Relaxed structures: In4Al2N3Sb3

Hydrostatic pressure was applied to In4Al2N3Sb3. The atoms and the lattice relaxed at each pressure.

In4Al2N3Sb3 (P3m1), unstable to distortion according to a learned potential, relaxed in r2SCAN+rVV10 (VASP):
{"group": "P3m1", "cell": {"a": 3.292, "c": 26.264}, "sites": [["Al", "1b", "1/3", "2/3", 0.3496], ["Al", "1b", "1/3", "2/3", 0.6603], ["In", "1b", "1/3", "2/3", 0.0025], ["In", "1c", "2/3", "1/3", 0.2444], ["In", "1c", "2/3", "1/3", 0.4542], ["In", "1c", "2/3", "1/3", 0.8857], ["N", "1b", "1/3", "2/3", 0.4211], ["N", "1c", "2/3", "1/3", 0.3303], ["N", "1c", "2/3", "1/3", 0.9678], ["Sb", "1b", "1/3", "2/3", 0.1116], ["Sb", "1b", "1/3", "2/3", 0.7661], ["Sb", "1c", "2/3", "1/3", 0.5663]]}

In4Al2N3Sb3 (P3m1), unstable to distortion according to a learned potential, relaxed in rev-vdW-DF2 (VASP):
{"group": "P3m1", "cell": {"a": 3.321, "c": 26.22}, "sites": [["Al", "1b", "1/3", "2/3", 0.3481], ["Al", "1b", "1/3", "2/3", 0.662], ["In", "1b", "1/3", "2/3", 0.0029], ["In", "1c", "2/3", "1/3", 0.2418], ["In", "1c", "2/3", "1/3", 0.4535], ["In", "1c", "2/3", "1/3", 0.885], ["N", "1b", "1/3", "2/3", 0.4203], ["N", "1c", "2/3", "1/3", 0.329], ["N", "1c", "2/3", "1/3", 0.9681], ["Sb", "1b", "1/3", "2/3", 0.1132], ["Sb", "1b", "1/3", "2/3", 0.7696], ["Sb", "1c", "2/3", "1/3", 0.5665]]}

In4Al2N3Sb3 (P3m1), at 0.5 GPa, relaxed in r2SCAN+rVV10 (VASP):
{"group": "P3m1", "cell": {"a": 3.29, "c": 26.018}, "sites": [["Al", "1b", "1/3", "2/3", 0.3495], ["Al", "1b", "1/3", "2/3", 0.6594], ["In", "1b", "1/3", "2/3", 0.0022], ["In", "1c", "2/3", "1/3", 0.2435], ["In", "1c", "2/3", "1/3", 0.455], ["In", "1c", "2/3", "1/3", 0.8845], ["N", "1b", "1/3", "2/3", 0.4218], ["N", "1c", "2/3", "1/3", 0.3304], ["N", "1c", "2/3", "1/3", 0.9672], ["Sb", "1b", "1/3", "2/3", 0.1122], ["Sb", "1b", "1/3", "2/3", 0.766], ["Sb", "1c", "2/3", "1/3", 0.5682]]}

In4Al2N3Sb3 (P3m1), at 0.5 GPa, relaxed in rev-vdW-DF2 (VASP):
{"group": "P3m1", "cell": {"a": 3.313, "c": 26.093}, "sites": [["Al", "1b", "1/3", "2/3", 0.3475], ["Al", "1b", "1/3", "2/3", 0.6623], ["In", "1b", "1/3", "2/3", 0.0033], ["In", "1c", "2/3", "1/3", 0.2408], ["In", "1c", "2/3", "1/3", 0.4535], ["In", "1c", "2/3", "1/3", 0.8849], ["N", "1b", "1/3", "2/3", 0.42], ["N", "1c", "2/3", "1/3", 0.3284], ["N", "1c", "2/3", "1/3", 0.9682], ["Sb", "1b", "1/3", "2/3", 0.114], ["Sb", "1b", "1/3", "2/3", 0.7702], ["Sb", "1c", "2/3", "1/3", 0.5667]]}

In4Al2N3Sb3 (P3m1), at 1 GPa, relaxed in r2SCAN+rVV10 (VASP):
{"group": "P3m1", "cell": {"a": 3.283, "c": 25.931}, "sites": [["Al", "1b", "1/3", "2/3", 0.3492], ["Al", "1b", "1/3", "2/3", 0.6596], ["In", "1b", "1/3", "2/3", 0.0025], ["In", "1c", "2/3", "1/3", 0.2429], ["In", "1c", "2/3", "1/3", 0.4551], ["In", "1c", "2/3", "1/3", 0.8843], ["N", "1b", "1/3", "2/3", 0.4216], ["N", "1c", "2/3", "1/3", 0.3299], ["N", "1c", "2/3", "1/3", 0.9672], ["Sb", "1b", "1/3", "2/3", 0.1126], ["Sb", "1b", "1/3", "2/3", 0.7665], ["Sb", "1c", "2/3", "1/3", 0.5685]]}

In4Al2N3Sb3 (P3m1), at 1 GPa, relaxed in rev-vdW-DF2 (VASP):
{"group": "P3m1", "cell": {"a": 3.307, "c": 25.958}, "sites": [["Al", "1b", "1/3", "2/3", 0.3472], ["Al", "1b", "1/3", "2/3", 0.6622], ["In", "1b", "1/3", "2/3", 0.0035], ["In", "1c", "2/3", "1/3", 0.2401], ["In", "1c", "2/3", "1/3", 0.4537], ["In", "1c", "2/3", "1/3", 0.8846], ["N", "1b", "1/3", "2/3", 0.42], ["N", "1c", "2/3", "1/3", 0.328], ["N", "1c", "2/3", "1/3", 0.9681], ["Sb", "1b", "1/3", "2/3", 0.1146], ["Sb", "1b", "1/3", "2/3", 0.7705], ["Sb", "1c", "2/3", "1/3", 0.5673]]}

In4Al2N3Sb3 (P3m1), at 1.5 GPa, relaxed in r2SCAN+rVV10 (VASP):
{"group": "P3m1", "cell": {"a": 3.276, "c": 25.795}, "sites": [["Al", "1b", "1/3", "2/3", 0.3484], ["Al", "1b", "1/3", "2/3", 0.6601], ["In", "1b", "1/3", "2/3", 0.0031], ["In", "1c", "2/3", "1/3", 0.2417], ["In", "1c", "2/3", "1/3", 0.455], ["In", "1c", "2/3", "1/3", 0.8843], ["N", "1b", "1/3", "2/3", 0.4212], ["N", "1c", "2/3", "1/3", 0.3291], ["N", "1c", "2/3", "1/3", 0.9674], ["Sb", "1b", "1/3", "2/3", 0.1135], ["Sb", "1b", "1/3", "2/3", 0.7675], ["Sb", "1c", "2/3", "1/3", 0.5687]]}

In4Al2N3Sb3 (P3m1), at 1.5 GPa, relaxed in rev-vdW-DF2 (VASP):
{"group": "P3m1", "cell": {"a": 3.299, "c": 25.873}, "sites": [["Al", "1b", "1/3", "2/3", 0.3467], ["Al", "1b", "1/3", "2/3", 0.6626], ["In", "1b", "1/3", "2/3", 0.004], ["In", "1c", "2/3", "1/3", 0.2394], ["In", "1c", "2/3", "1/3", 0.4536], ["In", "1c", "2/3", "1/3", 0.8847], ["N", "1b", "1/3", "2/3", 0.4197], ["N", "1c", "2/3", "1/3", 0.3274], ["N", "1c", "2/3", "1/3", 0.9683], ["Sb", "1b", "1/3", "2/3", 0.1153], ["Sb", "1b", "1/3", "2/3", 0.771], ["Sb", "1c", "2/3", "1/3", 0.5673]]}
